Crystal record: In2Ge5 (R-3m)

This crystal was derived from In2Sn5 (R-3m) by replacing Sn by Ge.

The geometry is from r2SCAN (VASP, 500 eV cutoff) under symmetry constraints. Values from PBEsol (VASP) and the machine-learned potential PET-OMat-S follow a separate relaxation.

Computing times, on virtual CPUs of a shared Intel Xeon server
Method | k-points | One run
r2SCAN (VASP) | 8×8×8 | not given
r2SCAN (GPAW) | 8×8×8 | 7.9 min on 6 CPUs
PBEsol (VASP) | 8×8×8 | not given
MS-PBEl (VASP) | 8×8×8 | not given
LAK (VASP) | 8×8×8 | not given
HSE06 (VASP) | 6×6×6 | not given
PET-OMat-S | n/a | under 1 s on 1 CPU
One run is the wall time to compute the 7-atom cell from scratch, at fixed geometry with those k-points, plus any analysis of its bands, orbitals and charges, which differs between methods. HSE06 (VASP) takes its exact exchange from every second k-point along each axis.

A machine-learned potential finds that this structure, once disturbed, distorts and gains at least 41 meV per atom. The density of states is a broadened average over interpolated bands, and can be 20% or more from the value at the Fermi level itself.

data_In2Ge5
_symmetry_space_group_name_H-M 'R-3m'
_symmetry_Int_Tables_number 166
_cell_length_a 4.714
_cell_length_b 4.714
_cell_length_c 23.768
_cell_angle_alpha 90
_cell_angle_beta 90
_cell_angle_gamma 120
loop_
_atom_site_label
_atom_site_fract_x
_atom_site_fract_y
_atom_site_fract_z
In1 0 0 0.1331
Ge1 0 0 0
Ge2 0 0 0.2883
Ge3 0 0 0.4047

At 0 K, PET-OMat-S finds almost no stiffness against one strain. In r2SCAN it is unstable against its elements.

Property | r2SCAN | PBEsol | PET-OMat-S
Formation energy (eV/atom) | 0.385 | 0.206 | 0.227
Volume per atom (Å³) | 21.78 | 20.92 | 22.43
Density of states at E_F (states/eV per atom) | 0.42 | 0.41 | n/a

It has no band gap in r2SCAN. It has none in HSE06 either.